Relaxed structures: CuO

Hydrostatic pressure was applied to CuO. The atoms and the lattice relaxed at each pressure.

CuO (P42/mmc), at 2 GPa, relaxed in PBE (GPAW):
{"group": "P4_2/mmc", "cell": {"a": 2.939, "c": 5.173}, "sites": [["Cu", "2c", 0, 0.5, 0], ["O", "2f", 0.5, 0.5, 0.25]]}

CuO (P42/mmc), at 4 GPa, relaxed in PBE (GPAW):
{"group": "P4_2/mmc", "cell": {"a": 2.92, "c": 5.17}, "sites": [["Cu", "2c", 0, 0.5, 0], ["O", "2f", 0.5, 0.5, 0.25]]}

CuO (P42/mmc), at 6 GPa, relaxed in PBE (GPAW):
{"group": "P4_2/mmc", "cell": {"a": 2.903, "c": 5.167}, "sites": [["Cu", "2c", 0, 0.5, 0], ["O", "2f", 0.5, 0.5, 0.25]]}

CuO (P42/mmc), at 8 GPa, relaxed in PBE (GPAW):
{"group": "P4_2/mmc", "cell": {"a": 2.885, "c": 5.165}, "sites": [["Cu", "2c", 0, 0.5, 0], ["O", "2f", 0.5, 0.5, 0.25]]}
